Relaxed structures: ZrFe2

Superlattices of ZrFe2 and AlFe2 were built with (001) interfaces. Each has n planes of Zr and then n of Al, and n was varied. Each stands free: its atoms and lattice relaxed, so the two kinds of layer share one in-plane lattice. The two pure crystals are given unstrained, in the same structure.

ZrAlFe4 (F-43m), 1 + 1 superlattice, spin-polarized, relaxed in PBEsol (VASP):
{"group": "F-43m", "cell": {"a": 6.743}, "sites": [["Al", "4b", 0, 0, 0.5], ["Fe", "16e", 0.1259, 0.1259, 0.1259], ["Zr", "4d", 0.25, 0.25, 0.75]]}

AlFe2 (Fd-3m), spin-polarized, relaxed in PBEsol (VASP):
{"group": "Fd-3m", "origin": 2, "cell": {"a": 6.583}, "sites": [["Al", "8a", 0.125, 0.125, 0.125], ["Fe", "16d", 0, 0, 0.5]]}
